Trigonal Zr4Ge2CN from first principles

Zr4Ge2CN was built from Zr4Sn2CN (P-3m1) by replacing Sn by Ge.

Structure relaxed by r2SCAN in our DFT code. Relaxed separately: the hybrid HSE06 (our DFT code).

Computing times, on virtual CPUs of a shared AMD EPYC server
Method | k-points | One run
r2SCAN (our DFT code) | 12×12×3 | 36 s on 1 CPU
r2SCAN+SOC (our DFT code) | 12×12×3 | 74 s on 1 CPU
OFR2 (VASP) | 12×12×3 | not given
HSE06 (our DFT code) | 10×10×3 | 31 s on 6 CPUs
One run is the wall time to compute the 8-atom cell from scratch, at fixed geometry with those k-points, plus any analysis of its bands, orbitals and charges, which differs between methods.

The formation energy's elemental references include diamond-cubic C. The resistivity is only the part that phonons cause in a perfect, ordered crystal, by the Boltzmann equation with harmonic phonons and no thermal expansion. In tests, half of 74 compounds measured 1.1 to 2 times r2SCAN's value, or 1.2 to 2.1 times PBEsol's, in part from their defects. A quarter measured more, carbides often several times as much, and a few about a third less than was computed. The mean over directions is the inverse of the mean conductivity, and is near a polycrystal's value. HSE06 tends to make a metal's bands too wide and its moments too large, so a GGA is often nearer to measurement.

The crystal is trigonal (P-3m1). Its primitive cell in JSON:
{"lattice_angstrom": [[3.3117, 0.0, 0.0], [-1.6559, 2.868, 0.0], [0.0, 0.0, 13.6408]], "species": ["C", "N", "Zr", "Zr", "Zr", "Zr", "Ge", "Ge"], "fractional": [[0.0, 0.0, 0.0], [0.0, 0.0, 0.5], [0.3333, 0.6667, 0.0941], [0.6667, 0.3333, 0.9059], [0.3333, 0.6667, 0.4084], [0.6667, 0.3333, 0.5916], [0.3333, 0.6667, 0.7484], [0.6667, 0.3333, 0.2516]]}

Method | Formation energy (eV/atom) | Volume per atom (Å³) | Resistivity from phonons at 300 K (mean over directions), in μΩ cm | Bulk modulus (GPa)
r2SCAN | −1.109 | 16.20 | 32.8 | n/a
HSE06 | −1.101 | 15.98 | n/a | 166

It has no band gap in r2SCAN, and the states at the Fermi level are mainly Zr d. It has none in HSE06 either. PBEsol in our DFT code disagrees on the resistivity from phonons at 300 K (mean over directions), giving 23.8 μΩ cm.

At 0 K, r2SCAN finds no imaginary vibration in a supercell of 400 atoms.